Relaxed structures: SrTi3O7

A uniaxial stress strained SrTi3O7 along [100]. Positive strain is tensile. The atoms and the rest of the lattice relaxed, so that the only stress is the imposed one.

SrTi3O7 (P21/m), -2% uniaxial strain along [100], relaxed in r2SCAN (VASP):
{"group": "P2_1/m", "cell": {"a": 6.511, "b": 3.835, "c": 10.781, "beta": 97.5}, "sites": [["O", "2e", 0.051, 0.25, 0.3594], ["O", "2e", 0.1693, 0.25, 0.0681], ["O", "2e", 0.2444, 0.25, 0.6176], ["O", "2e", 0.2475, 0.75, 0.8234], ["O", "2e", 0.3538, 0.75, 0.4781], ["O", "2e", 0.4385, 0.25, 0.2894], ["O", "2e", 0.4799, 0.75, 0.0748], ["Sr", "2e", 0.0011, 0.75, 0.158], ["Ti", "2e", 0.2564, 0.75, 0.6578], ["Ti", "2e", 0.3075, 0.25, 0.4369], ["Ti", "2e", 0.4448, 0.25, 0.0985]]}

SrTi3O7 (P21/m), -2% uniaxial strain along [100], relaxed in PBEsol (VASP):
{"group": "P2_1/m", "cell": {"a": 6.486, "b": 3.817, "c": 10.733, "beta": 97.45}, "sites": [["O", "2e", 0.0507, 0.25, 0.3592], ["O", "2e", 0.1679, 0.25, 0.0685], ["O", "2e", 0.244, 0.25, 0.618], ["O", "2e", 0.2474, 0.75, 0.8239], ["O", "2e", 0.3545, 0.75, 0.478], ["O", "2e", 0.438, 0.25, 0.2889], ["O", "2e", 0.4807, 0.75, 0.0752], ["Sr", "2e", 0.0013, 0.25, 0.8426], ["Ti", "2e", 0.2565, 0.75, 0.6577], ["Ti", "2e", 0.3078, 0.25, 0.4368], ["Ti", "2e", 0.4445, 0.25, 0.0985]]}

SrTi3O7 (P21/m), -1% uniaxial strain along [100], relaxed in r2SCAN (VASP):
{"group": "P2_1/m", "cell": {"a": 6.577, "b": 3.823, "c": 10.755, "beta": 97.64}, "sites": [["O", "2e", 0.0523, 0.25, 0.3578], ["O", "2e", 0.171, 0.25, 0.0686], ["O", "2e", 0.2426, 0.25, 0.6165], ["O", "2e", 0.2483, 0.75, 0.8232], ["O", "2e", 0.3538, 0.75, 0.4775], ["O", "2e", 0.4413, 0.25, 0.2897], ["O", "2e", 0.4807, 0.75, 0.0749], ["Sr", "2e", 0.0004, 0.25, 0.8422], ["Ti", "2e", 0.2552, 0.75, 0.6574], ["Ti", "2e", 0.307, 0.25, 0.4355], ["Ti", "2e", 0.4442, 0.25, 0.099]]}

SrTi3O7 (P21/m), -1% uniaxial strain along [100], relaxed in PBEsol (VASP):
{"group": "P2_1/m", "cell": {"a": 6.552, "b": 3.806, "c": 10.705, "beta": 97.58}, "sites": [["O", "2e", 0.052, 0.25, 0.3577], ["O", "2e", 0.1696, 0.25, 0.0689], ["O", "2e", 0.242, 0.25, 0.6169], ["O", "2e", 0.248, 0.75, 0.8239], ["O", "2e", 0.3546, 0.75, 0.4774], ["O", "2e", 0.4409, 0.25, 0.2892], ["O", "2e", 0.4809, 0.75, 0.0753], ["Sr", "2e", 0.0019, 0.25, 0.8427], ["Ti", "2e", 0.2553, 0.75, 0.6575], ["Ti", "2e", 0.3073, 0.25, 0.4354], ["Ti", "2e", 0.4439, 0.25, 0.0989]]}

SrTi3O7 (P21/m), +1% uniaxial strain along [100], relaxed in r2SCAN (VASP):
{"group": "P2_1/m", "cell": {"a": 6.71, "b": 3.8, "c": 10.707, "beta": 97.84}, "sites": [["O", "2e", 0.0542, 0.25, 0.3549], ["O", "2e", 0.174, 0.25, 0.0696], ["O", "2e", 0.2395, 0.25, 0.6146], ["O", "2e", 0.2498, 0.75, 0.8231], ["O", "2e", 0.3527, 0.75, 0.476], ["O", "2e", 0.446, 0.25, 0.2903], ["O", "2e", 0.4815, 0.75, 0.075], ["Sr", "2e", 0.0029, 0.25, 0.8423], ["Ti", "2e", 0.255, 0.75, 0.6571], ["Ti", "2e", 0.3047, 0.25, 0.4329], ["Ti", "2e", 0.4426, 0.25, 0.0998]]}

SrTi3O7 (P21/m), +1% uniaxial strain along [100], relaxed in PBEsol (VASP):
{"group": "P2_1/m", "cell": {"a": 6.684, "b": 3.782, "c": 10.657, "beta": 97.82}, "sites": [["O", "2e", 0.054, 0.25, 0.3546], ["O", "2e", 0.1726, 0.25, 0.0698], ["O", "2e", 0.2386, 0.25, 0.6149], ["O", "2e", 0.2495, 0.75, 0.8238], ["O", "2e", 0.3536, 0.75, 0.4759], ["O", "2e", 0.4458, 0.25, 0.2899], ["O", "2e", 0.482, 0.75, 0.0754], ["Sr", "2e", 0.0045, 0.25, 0.8427], ["Ti", "2e", 0.2549, 0.75, 0.6572], ["Ti", "2e", 0.305, 0.25, 0.4328], ["Ti", "2e", 0.4421, 0.25, 0.0997]]}

SrTi3O7 (P21/m), +2% uniaxial strain along [100], relaxed in r2SCAN (VASP):
{"group": "P2_1/m", "cell": {"a": 6.776, "b": 3.789, "c": 10.682, "beta": 97.9}, "sites": [["O", "2e", 0.0548, 0.25, 0.3533], ["O", "2e", 0.1754, 0.25, 0.07], ["O", "2e", 0.2382, 0.25, 0.6139], ["O", "2e", 0.2506, 0.75, 0.8232], ["O", "2e", 0.3515, 0.75, 0.475], ["O", "2e", 0.4479, 0.25, 0.2907], ["O", "2e", 0.4819, 0.75, 0.0751], ["Sr", "2e", 0.0041, 0.25, 0.8422], ["Ti", "2e", 0.2562, 0.75, 0.6572], ["Ti", "2e", 0.3027, 0.25, 0.4317], ["Ti", "2e", 0.4416, 0.25, 0.1]]}

SrTi3O7 (P21/m), +2% uniaxial strain along [100], relaxed in PBEsol (VASP):
{"group": "P2_1/m", "cell": {"a": 6.75, "b": 3.772, "c": 10.631, "beta": 97.88}, "sites": [["O", "2e", 0.0547, 0.25, 0.3529], ["O", "2e", 0.174, 0.25, 0.0701], ["O", "2e", 0.2372, 0.25, 0.6141], ["O", "2e", 0.2503, 0.75, 0.824], ["O", "2e", 0.3524, 0.75, 0.475], ["O", "2e", 0.4478, 0.25, 0.2902], ["O", "2e", 0.4822, 0.75, 0.0754], ["Sr", "2e", 0.0055, 0.25, 0.8425], ["Ti", "2e", 0.256, 0.75, 0.6573], ["Ti", "2e", 0.303, 0.25, 0.4317], ["Ti", "2e", 0.4411, 0.25, 0.1]]}

SrTi3O7 (P21/m), +2% uniaxial strain along [100], other dimensions held, relaxed in r2SCAN (VASP):
{"group": "P2_1/m", "cell": {"a": 6.776, "b": 3.81, "c": 10.74, "beta": 97.92}, "sites": [["O", "2e", 0.0545, 0.25, 0.3543], ["O", "2e", 0.176, 0.25, 0.0707], ["O", "2e", 0.2399, 0.25, 0.6138], ["O", "2e", 0.2511, 0.75, 0.822], ["O", "2e", 0.3507, 0.75, 0.4752], ["O", "2e", 0.4474, 0.25, 0.2911], ["O", "2e", 0.482, 0.75, 0.0744], ["Sr", "2e", 0.0056, 0.25, 0.8424], ["Ti", "2e", 0.2574, 0.75, 0.6564], ["Ti", "2e", 0.3024, 0.25, 0.4321], ["Ti", "2e", 0.4425, 0.25, 0.1]]}

SrTi3O7 (P21/m), +2% uniaxial strain along [100], other dimensions held, relaxed in PBEsol (VASP):
{"group": "P2_1/m", "cell": {"a": 6.75, "b": 3.794, "c": 10.683, "beta": 97.86}, "sites": [["O", "2e", 0.0544, 0.25, 0.354], ["O", "2e", 0.1747, 0.25, 0.0708], ["O", "2e", 0.2388, 0.25, 0.6142], ["O", "2e", 0.2506, 0.75, 0.8228], ["O", "2e", 0.3517, 0.75, 0.4752], ["O", "2e", 0.4474, 0.25, 0.2906], ["O", "2e", 0.4822, 0.75, 0.0748], ["Sr", "2e", 0.007, 0.25, 0.8429], ["Ti", "2e", 0.2569, 0.75, 0.6566], ["Ti", "2e", 0.3029, 0.25, 0.4321], ["Ti", "2e", 0.4421, 0.25, 0.1]]}
